Relaxed structures: Pb3P2As4Cl4

Hydrostatic pressure was applied to Pb3P2As4Cl4. The atoms and the lattice relaxed at each pressure.

Pb3P2As4Cl4 (P3m1), at 2 GPa, relaxed in rev-vdW-DF2 (VASP):
{"group": "P3m1", "cell": {"a": 6.284, "c": 9.387}, "sites": [["As", "1a", 0, 0, 0.9398], ["As", "3d", 0.1826, 0.3653, 0.3141], ["Cl", "1c", "2/3", "1/3", 0.1062], ["Cl", "3d", 0.0006, 0.5003, 0.687], ["P", "1a", 0, 0, 0.1761], ["P", "1c", "2/3", "1/3", 0.8067], ["Pb", "1a", 0, 0, 0.545], ["Pb", "1b", "1/3", "2/3", 0.0397], ["Pb", "1c", "2/3", "1/3", 0.383]]}

Pb3P2As4Cl4 (P3m1), at 4 GPa, relaxed in rev-vdW-DF2 (VASP):
{"group": "P3m1", "cell": {"a": 6.191, "c": 9.187}, "sites": [["As", "1a", 0, 0, 0.9316], ["As", "3d", 0.1833, 0.3666, 0.3142], ["Cl", "1c", "2/3", "1/3", 0.1076], ["Cl", "3d", 0.004, 0.502, 0.6864], ["P", "1a", 0, 0, 0.173], ["P", "1c", "2/3", "1/3", 0.8123], ["Pb", "1a", 0, 0, 0.5517], ["Pb", "1b", "1/3", "2/3", 0.0322], ["Pb", "1c", "2/3", "1/3", 0.3901]]}

Pb3P2As4Cl4 (P3m1), at 6 GPa, relaxed in rev-vdW-DF2 (VASP):
{"group": "P3m1", "cell": {"a": 6.11, "c": 9.058}, "sites": [["As", "1a", 0, 0, 0.926], ["As", "3d", 0.1838, 0.3675, 0.3143], ["Cl", "1c", "2/3", "1/3", 0.1089], ["Cl", "3d", 0.0065, 0.5033, 0.6856], ["P", "1a", 0, 0, 0.1705], ["P", "1c", "2/3", "1/3", 0.8171], ["Pb", "1a", 0, 0, 0.5564], ["Pb", "1b", "1/3", "2/3", 0.0261], ["Pb", "1c", "2/3", "1/3", 0.3953]]}
